Crystal record: Cd3HgGe2Te8 (C2)

This crystal was built from Hg2GeTe4 (I-42m) by replacing 75% of the Hg by Cd in an ordered pattern.

How was it computed?
The geometry is from HSE06 (VASP, 500 eV cutoff) under symmetry constraints. Values from r2SCAN (VASP) follow a separate relaxation.

Computing times, on virtual CPUs of a shared Intel Xeon server
Method | k-points | One run
HSE06 (VASP) | 2×2×2 | 7.6 min on 12 CPUs
r2SCAN (VASP) | 4×4×3 | 3.2 min on 8 CPUs
r2SCAN+rVV10 (VASP) | 4×4×3 | 9.8 min on 2 CPUs
TASK (VASP) | 4×4×3 | 9.6 min on 2 CPUs
LC-ωPBE (VASP) | 2×2×2 | 3.8 min on 16 CPUs
One run is the wall time to compute the 14-atom cell from scratch, at fixed geometry with those k-points, plus any analysis of its bands, orbitals and charges, which differs between methods. Semilocal runs correct the energies, forces and stresses of HSE06 (VASP) for a coarse k-mesh, and a single run's time leaves them out.

Spin-orbit coupling is left out of the properties listed below, though the crystal holds Hg and Te. The HSE06 k-mesh is coarse, which can put its gap about 0.05 eV off.

What does the calculation predict?
Band gap (eV): HSE06 gives 1.71, r2SCAN gives 1.27
Formation energy (eV/atom): HSE06 gives −0.305, r2SCAN gives −0.277
Volume per atom (Å³): HSE06 gives 35.59, r2SCAN gives 35.45

In HSE06 the gap is direct in this ordered cell; the valence edge is mainly Te p; the conduction edge is mainly Te p and Te s. LC-ωPBE typically makes a semiconductor's gap 4.5 eV too wide. The hybrid LC-ωPBE in the program VASP disagrees on the band gap, giving 6.08 eV. PBEsol in the program VASP disagrees on the band gap, giving 0.76 eV.

What is known of its stability?
At 0 K, the machine-learned potential PET-MAD-S 1.6 finds no imaginary vibration in a supercell of 56 atoms.

Where are the atoms?
The crystal is monoclinic (C2). Its primitive cell in extended XYZ format, in Å:
14
Lattice="-3.2735 3.2734 5.8129 3.2735 -3.2734 5.8129 6.5472 6.547 0" pbc="T T T"
Ge 3.269 9.814 5.813
Ge 3.278 3.279 5.813
Te 8.208 4.878 4.568
Te 1.672 4.878 4.556
Te 1.6 1.599 1.255
Te 4.883 4.889 7.059
Te 4.875 8.216 4.556
Te 4.887 1.669 4.568
Te 1.674 1.674 7.068
Te 4.938 4.931 1.246
Cd 3.274 0 2.914
Cd 6.547 3.274 8.713
Cd 0 3.273 2.908
Hg 3.274 6.547 8.717